Computed properties of SnPb3S2Se2 (Cm)

SnPb3S2Se2 was built from Pb2SSe (C2/m; itself made from PbS by substitution) by replacing 25% of the Pb by Sn in an ordered pattern.

Method
Structure relaxed by r2SCAN in our DFT code. Also run on that structure: the hybrid HSE06 (VASP). Relaxed separately: PBEsol (our DFT code).

Computing times, on virtual CPUs of a shared Intel Xeon server
Method | k-points | One run
r2SCAN (our DFT code) | 7×7×4 | 4.4 min on 1 CPU
PBEsol (our DFT code) | 7×7×4 | 2.4 min on 1 CPU
B3PW91 (VASP) | 4×4×2 | not given
HSE06 (VASP) | 4×4×2 | not given
One run is the wall time to compute the 8-atom cell from scratch, at fixed geometry with those k-points, plus any analysis of its bands, orbitals and charges, which differs between methods.

Spin-orbit coupling is left out of the properties listed below, though the crystal holds Pb. The formation energy's elemental references include the S8 molecule.

Structure
The crystal is monoclinic (Cm). Its primitive cell in POSCAR format:
SnPb3S2Se2
1.0
-7.4105 -0.0051 0.0235
-6.1794 -4.0903 0.0235
1.2087 0.3643 7.3091
S Se Sn Pb
2 2 1 3
Direct
0.8736 0.8736 0.1208
0.118 0.118 0.8645
0.3682 0.3682 0.6101
0.6306 0.6306 0.3642
0.258 0.258 0.2536
0.7468 0.7468 0.7719
0.4998 0.4998 0.007
0.005 0.005 0.5078

Properties
Property | Method and value
Band gap (eV) | r2SCAN gives 0.57, HSE06 gives 0.73
Formation energy (eV/atom) | r2SCAN gives −0.610, PBEsol gives −0.520
Volume per atom (Å³) | r2SCAN gives 27.68, PBEsol gives 26.50
Bulk modulus (GPa) | PBEsol gives 55
Shear modulus (GPa) | PBEsol gives 31

In r2SCAN the gap is direct. AK13 in the program VASP disagrees on the band gap, giving 1.33 eV. The hybrid B3PW91 in the program VASP disagrees on the band gap, giving 1.06 eV.

Stability
The polar vibrations of monochalcogenides of Ge, Sn or Pb are sensitive to the pseudopotential, the basis and, with a narrow gap or none, the k-mesh. Under one functional, two programs can differ on them by tens of cm⁻¹, and even on whether the cell is stable, so a difference between methods needn't come from the functional. At 0 K, r2SCAN finds it unstable, with imaginary vibration at the zone centre (down to 26i cm⁻¹), though PBEsol finds no imaginary vibration at the zone centre.